V2WRu3Si3 (Amm2)

V2WRu3Si3 was built from Zr2WRu3Si3 (Amm2; itself made from ZrRuSi by substitution) by replacing Zr by V.

Structure relaxed by r2SCAN in the program VASP. Also run on that structure: LDA (VASP). Relaxed separately: PBEsol (Quantum ESPRESSO) and the machine-learned potential PET-OMat-S.

Computing times, on virtual CPUs of a shared Intel Xeon server
Method | k-points | One run
r2SCAN (VASP) | 9×6×6 | not given
r2SCAN (GPAW) | 9×6×6 | 3.2 min on 8 CPUs
PBEsol (Quantum ESPRESSO) | 9×6×6 | not given
LDA (VASP) | 9×6×6 | not given
OFR2 (VASP) | 9×6×6 | not given
PET-OMat-S | n/a | under 1 s on 1 CPU
One run is the wall time to compute the 9-atom cell from scratch, at fixed geometry with those k-points, plus any analysis of its bands, orbitals and charges, which differs between methods.

A machine-learned potential finds that this structure, once disturbed, distorts and gains at least 43 meV per atom. The density of states is a broadened average over interpolated bands, and can be 20% or more from the value at the Fermi level itself. A review of the runs doubts the density of states, as the average over energy may be far from the value at the Fermi level itself, and can even change the other way.

data_V2WRu3Si3
_symmetry_space_group_name_H-M 'Amm2'
_symmetry_Int_Tables_number 38
_cell_length_a 3.663
_cell_length_b 10.723
_cell_length_c 6.254
_cell_angle_alpha 90
_cell_angle_beta 90
_cell_angle_gamma 90
loop_
_atom_site_label
_atom_site_fract_x
_atom_site_fract_y
_atom_site_fract_z
Si1 0.5 0 0.9994
Si2 0 0.1683 0.4991
V1 0.5 0.2095 0.213
Ru1 0 0.3734 0.3732
Ru2 0 0 0.2483
W1 0.5 0 0.5817

Property | r2SCAN | PBEsol | PET-OMat-S | LDA
Formation energy (eV/atom) | −0.414 | −0.423 | −0.401 | n/a
Volume per atom (Å³) | 13.65 | 13.46 | 13.87 | n/a
Bulk modulus (GPa) | n/a | n/a | 217 | n/a
Density of states at E_F (states/eV per atom) | 0.87 | 0.95 | n/a | 1.00

It has no band gap in r2SCAN, and the states at the Fermi level are mainly V d and Ru d.

At 0 K, PET-OMat-S finds it unstable, with imaginary vibration in a supercell of 72 atoms (down to 116i cm⁻¹).